Relaxed structures: BaPtAuBiSb

Films of BaPtAuBiSb were cut with (010) or (100) faces. Each has the bulk's composition, and bare surfaces. Indices refer to the conventional cell of the ordered crystal (P21/m). The in-plane lattice was held at the bulk's, and all atoms relaxed.

The (100) surface of BaPtAuBiSb (P21/m), 9.8 Å film, relaxed in r2SCAN:
20
Lattice="4.884 0 0 0 10.9205 0 0 0 20.9088" pbc="T T F"
Bi 1.221 1.349 6.333
Sb 3.663 5.151 6.739
Ba 1.221 7.9 6.927
Pt 1.221 4.039 7.023
Au 3.663 10.881 7.04
Au 1.221 10.743 8.793
Ba 3.663 2.489 9.136
Pt 3.663 6.379 9.219
Sb 1.221 5.316 9.282
Bi 3.663 9.185 9.439
Bi 1.221 1.239 11.47
Sb 3.663 5.108 11.627
Pt 1.221 4.045 11.689
Ba 1.221 7.935 11.773
Au 3.663 10.602 12.116
Pt 3.663 6.385 13.885
Au 1.221 10.464 13.869
Ba 3.663 2.524 13.981
Sb 1.221 5.274 14.17
Bi 3.663 9.075 14.576

The (100) surface of BaPtAuBiSb (P21/m), 9.8 Å film, relaxed in PBEsol:
20
Lattice="4.8217 0 0 0 10.8247 0 0 0 20.9088" pbc="T T F"
Bi 1.205 1.358 6.309
Sb 3.616 5.126 6.773
Pt 1.205 4.001 7.044
Ba 1.205 7.816 6.998
Au 3.616 0.012 7.104
Au 1.205 10.628 8.756
Ba 3.616 2.49 9.138
Pt 3.616 6.373 9.226
Sb 1.205 5.267 9.305
Bi 3.616 9.148 9.513
Bi 1.205 1.185 11.396
Sb 3.616 5.066 11.604
Pt 1.205 3.96 11.683
Ba 1.205 7.842 11.771
Au 3.616 10.529 12.153
Au 1.205 10.32 13.805
Ba 3.616 2.517 13.91
Pt 3.616 6.332 13.865
Sb 1.205 5.206 14.136
Bi 3.616 8.975 14.6
